Crystal record: YFeNi3Pt (P-6m2)

YFeNi3Pt was modelled from YFeNi4 (P-6m2) by replacing 25% of the Ni by Pt in an ordered pattern.

We optimised the atoms and lattice with plane-wave PBEsol in VASP, keeping the symmetry. We then ran r2SCAN (VASP) on the result. For comparison we relaxed it with the machine-learned potential SevenNet-0.

Computing times, on virtual CPUs of a shared AMD EPYC server
Method | k-points | One run
PBEsol (VASP) | 10×10×10 | 99 s on 4 CPUs
r2SCAN (VASP) | 10×10×10 | 5.2 min on 6 CPUs
SevenNet-0 | n/a | under 1 s on 1 CPU
One run is the wall time to compute the 6-atom cell from scratch, at fixed geometry with those k-points, plus any analysis of its bands, orbitals and charges, which differs between methods.

The density of states is a broadened average over interpolated bands, and can be 20% or more from the value at the Fermi level itself. Bulk YFeNi3Pt was computed with parallel spins. At its relaxed geometry under PBEsol, one antiparallel start ends about 20 meV per magnetic atom higher, and no other order was tried.

Formation energy (eV/atom): PBEsol gives −0.334, SevenNet-0 gives −0.381
Spin moment per atom (μB): PBEsol gives 0.64, r2SCAN gives 0.73
Volume per atom (Å³): PBEsol gives 14.32, SevenNet-0 gives 14.89
Bulk modulus (GPa): SevenNet-0 gives 152
Density of states within 0.4 eV of E_F (states/eV per atom): PBEsol gives 1.10, r2SCAN gives 0.79

It has no band gap in PBEsol, and the states at the Fermi level are mainly Ni d and Fe d.

At 0 K, SevenNet-0 finds it unstable, with imaginary vibration at the zone centre (down to 69i cm⁻¹).

The crystal is hexagonal (P-6m2). Its primitive cell in extended XYZ format, in Å:
6
Lattice="4.9522 0 0 -2.4761 4.2888 0 0 0 4.0465" pbc="T T T"
Fe 0 0 0
Pt 0 2.859 0
Ni 1.274 3.595 2.023
Ni -1.274 3.595 2.023
Ni 0 1.388 2.023
Y 2.476 1.43 0